Crystal record: MgCd3Zn2Te5S (Cm)

This crystal was built from MgCd3Zn2S6 (Cm; itself made from ZnS by substitution) by replacing 83.3% of the S by Te in an ordered pattern.

How was it computed?
Structure relaxed by HSE06 in the program VASP. Relaxed separately: r2SCAN (VASP) and the machine-learned potential PET-OMat-S.

Computing times, on virtual CPUs of a shared Intel Xeon server
Method | k-points | One run
HSE06 (VASP) | 3×2×3 | 4.7 min on 16 CPUs
r2SCAN (VASP) | 6×4×6 | 3.9 min on 16 CPUs
PET-OMat-S | n/a | under 1 s on 1 CPU
One run is the wall time to compute the 12-atom cell from scratch, at fixed geometry with those k-points, plus any analysis of its bands, orbitals and charges, which differs between methods. Semilocal runs correct the energies, forces and stresses of HSE06 (VASP) for a coarse k-mesh, and a single run's time leaves them out.

Spin-orbit coupling is left out of the properties listed below, though the crystal holds Te. The formation energy's elemental references include the S8 molecule. The HSE06 k-mesh is coarse, which can put its gap about 0.1 eV off.

What does the calculation predict?
Method | Band gap (eV) | Formation energy (eV/atom) | Volume per atom (Å³) | Bulk modulus (GPa)
HSE06 | 1.41 | −0.657 | 31.04 | n/a
r2SCAN | 0.98 | −0.643 | 30.86 | n/a
PET-OMat-S | n/a | −0.532 | 31.85 | 38

In HSE06 the gap is direct; the valence edge is mainly Te p; the conduction edge is mainly Zn s and Te s. Local-orbital LDA in the program SIESTA disagrees on the band gap, giving 0.49 eV. PBEsol in the program GPAW disagrees on the band gap, giving 0.50 eV.

What is known of its stability?
At 0 K, PET-OMat-S finds no imaginary vibration in a supercell of 24 atoms. Its HSE06 energy of mixing from MgCd3Zn2S6 and MgCd3Zn2Te6 in the Cm structure is +43 meV/atom.

Where are the atoms?
The crystal is monoclinic (Cm). Its primitive cell in extended XYZ format, in Å:
12
Lattice="0 4.4269 0 0.0048 0 7.2936 11.5344 -2.2135 0.0078" pbc="T T T"
Mg 1.381 2.213 0.022
Te 8.707 2.213 4.535
Te 10.325 0 0.913
Te 6.269 2.213 1.007
Te 1.53 2.213 4.542
Te 2.607 0 1.057
S 5.139 0 4.421
Zn 6.144 2.213 3.688
Zn 2.861 0 3.725
Cd 8.883 2.213 0.05
Cd 10.293 0 3.723
Cd 5.089 0 7.008